Relaxed structures: VSn2S3Se3

Biaxial strain was applied to VSn2S3Se3 in the (0001) plane. Positive strain is tensile. The atoms and the rest of the lattice relaxed, so that the only stress is the imposed one.

VSn2S3Se3 (P3m1), spin-polarized, unstable to distortion according to a learned potential, relaxed in PBE+D3(BJ) (VASP):
{"group": "P3m1", "cell": {"a": 3.617, "c": 17.471}, "sites": [["S", "1b", "1/3", "2/3", 0.095], ["S", "1b", "1/3", "2/3", 0.7458], ["S", "1c", "2/3", "1/3", 0.5743], ["Se", "1b", "1/3", "2/3", 0.4169], ["Se", "1c", "2/3", "1/3", 0.2513], ["Se", "1c", "2/3", "1/3", 0.9138], ["Sn", "1a", 0, 0, 0.0089], ["Sn", "1a", 0, 0, 0.66], ["V", "1a", 0, 0, 0.3341]]}

VSn2S3Se3 (P3m1), -1% biaxial strain in the (0001) plane, spin-polarized, relaxed in PBE+D3(BJ) (VASP):
{"group": "P3m1", "cell": {"a": 3.581, "c": 17.633}, "sites": [["S", "1b", "1/3", "2/3", 0.0945], ["S", "1b", "1/3", "2/3", 0.7461], ["S", "1c", "2/3", "1/3", 0.5747], ["Se", "1b", "1/3", "2/3", 0.4171], ["Se", "1c", "2/3", "1/3", 0.2511], ["Se", "1c", "2/3", "1/3", 0.9136], ["Sn", "1a", 0, 0, 0.0085], ["Sn", "1a", 0, 0, 0.6603], ["V", "1a", 0, 0, 0.3341]]}

VSn2S3Se3 (P3m1), -2% biaxial strain in the (0001) plane, spin-polarized, relaxed in PBE+D3(BJ) (VASP):
{"group": "P3m1", "cell": {"a": 3.545, "c": 17.777}, "sites": [["S", "1b", "1/3", "2/3", 0.0942], ["S", "1b", "1/3", "2/3", 0.7465], ["S", "1c", "2/3", "1/3", 0.5751], ["Se", "1b", "1/3", "2/3", 0.4172], ["Se", "1c", "2/3", "1/3", 0.2508], ["Se", "1c", "2/3", "1/3", 0.9134], ["Sn", "1a", 0, 0, 0.0082], ["Sn", "1a", 0, 0, 0.6607], ["V", "1a", 0, 0, 0.334]]}

VSn2S3Se3 (P3m1), -3% biaxial strain in the (0001) plane, spin-polarized, relaxed in PBE+D3(BJ) (VASP):
{"group": "P3m1", "cell": {"a": 3.508, "c": 17.906}, "sites": [["S", "1b", "1/3", "2/3", 0.0941], ["S", "1b", "1/3", "2/3", 0.7468], ["S", "1c", "2/3", "1/3", 0.5752], ["Se", "1b", "1/3", "2/3", 0.4174], ["Se", "1c", "2/3", "1/3", 0.2506], ["Se", "1c", "2/3", "1/3", 0.9131], ["Sn", "1a", 0, 0, 0.008], ["Sn", "1a", 0, 0, 0.6609], ["V", "1a", 0, 0, 0.334]]}

VSn2S3Se3 (P3m1), -3% biaxial strain in the (0001) plane, other dimensions held, spin-polarized, relaxed in PBE+D3(BJ) (VASP):
{"group": "P3m1", "cell": {"a": 3.508, "c": 17.471}, "sites": [["S", "1b", "1/3", "2/3", 0.0959], ["S", "1b", "1/3", "2/3", 0.7487], ["S", "1c", "2/3", "1/3", 0.5733], ["Se", "1b", "1/3", "2/3", 0.4192], ["Se", "1c", "2/3", "1/3", 0.249], ["Se", "1c", "2/3", "1/3", 0.911], ["Sn", "1a", 0, 0, 0.0079], ["Sn", "1a", 0, 0, 0.6609], ["V", "1a", 0, 0, 0.3341]]}
